Relaxed structures: Si2CGe

Biaxial strain was applied to Si2CGe in the (001) plane. Positive strain is tensile. Indices refer to the conventional cell of the ordered crystal (Cm). The atoms and the rest of the lattice relaxed, so that the only stress is the imposed one.

Si2CGe (Cm), unstable to distortion according to a learned potential, relaxed in rVV10:
{"group": "Cm", "cell": {"a": 14.958, "b": 3.193, "c": 6.269, "beta": 102.46}, "sites": [["C", "2a", 0.1334, 0, 0.3884], ["C", "2a", 0.3472, 0.5, 0.9085], ["Ge", "2a", 0.0745, 0.5, 0.8633], ["Ge", "2a", 0.3263, 0, 0.0601], ["Si", "2a", 0.0961, 0.5, 0.4856], ["Si", "2a", 0.171, 0, 0.1349], ["Si", "2a", 0.4231, 0.5, 0.725], ["Si", "2a", 0.4283, 0, 0.4342]]}

Si2CGe (Cm), -0.5% biaxial strain in the (001) plane, relaxed in rVV10:
{"group": "Cm", "cell": {"a": 14.883, "b": 3.177, "c": 6.391, "beta": 101.45}, "sites": [["C", "2a", 0.1431, 0, 0.0652], ["C", "2a", 0.3765, 0.5, 0.6374], ["Ge", "2a", 0.1695, 0.5, 0.9226], ["Ge", "2a", 0.4193, 0, 0.1544], ["Si", "2a", 0.0708, 0, 0.2567], ["Si", "2a", 0.0776, 0.5, 0.5494], ["Si", "2a", 0.3301, 0.5, 0.876], ["Si", "2a", 0.4131, 0, 0.5384]]}

Si2CGe (Cm), -1% biaxial strain in the (001) plane, relaxed in rVV10:
{"group": "Cm", "cell": {"a": 14.808, "b": 3.161, "c": 6.434, "beta": 101.4}, "sites": [["C", "2a", 0.1419, 0, 0.0622], ["C", "2a", 0.3775, 0.5, 0.6404], ["Ge", "2a", 0.1688, 0.5, 0.9205], ["Ge", "2a", 0.4183, 0, 0.1578], ["Si", "2a", 0.0703, 0, 0.2546], ["Si", "2a", 0.0788, 0.5, 0.5473], ["Si", "2a", 0.3304, 0.5, 0.8765], ["Si", "2a", 0.4141, 0, 0.5408]]}

Si2CGe (Cm), -1.5% biaxial strain in the (001) plane, relaxed in rVV10:
{"group": "Cm", "cell": {"a": 14.734, "b": 3.145, "c": 6.473, "beta": 101.33}, "sites": [["C", "2a", 0.1213, 0, 0.3562], ["C", "2a", 0.3594, 0.5, 0.941], ["Ge", "2a", 0.083, 0.5, 0.839], ["Ge", "2a", 0.332, 0, 0.0819], ["Si", "2a", 0.0846, 0.5, 0.4562], ["Si", "2a", 0.1693, 0, 0.1227], ["Si", "2a", 0.4198, 0, 0.4552], ["Si", "2a", 0.4305, 0.5, 0.7478]]}

Si2CGe (Cm), -1.5% biaxial strain in the (001) plane, other dimensions held, relaxed in rVV10:
{"group": "Cm", "cell": {"a": 14.733, "b": 3.145, "c": 6.263, "beta": 102.29}, "sites": [["C", "2a", 0.1591, 0, 0.1071], ["C", "2a", 0.3588, 0.5, 0.5952], ["Ge", "2a", 0.1757, 0.5, 0.9483], ["Ge", "2a", 0.4301, 0, 0.1299], ["Si", "2a", 0.0689, 0.5, 0.5764], ["Si", "2a", 0.0812, 0, 0.2885], ["Si", "2a", 0.3288, 0.5, 0.8574], ["Si", "2a", 0.3974, 0, 0.4972]]}
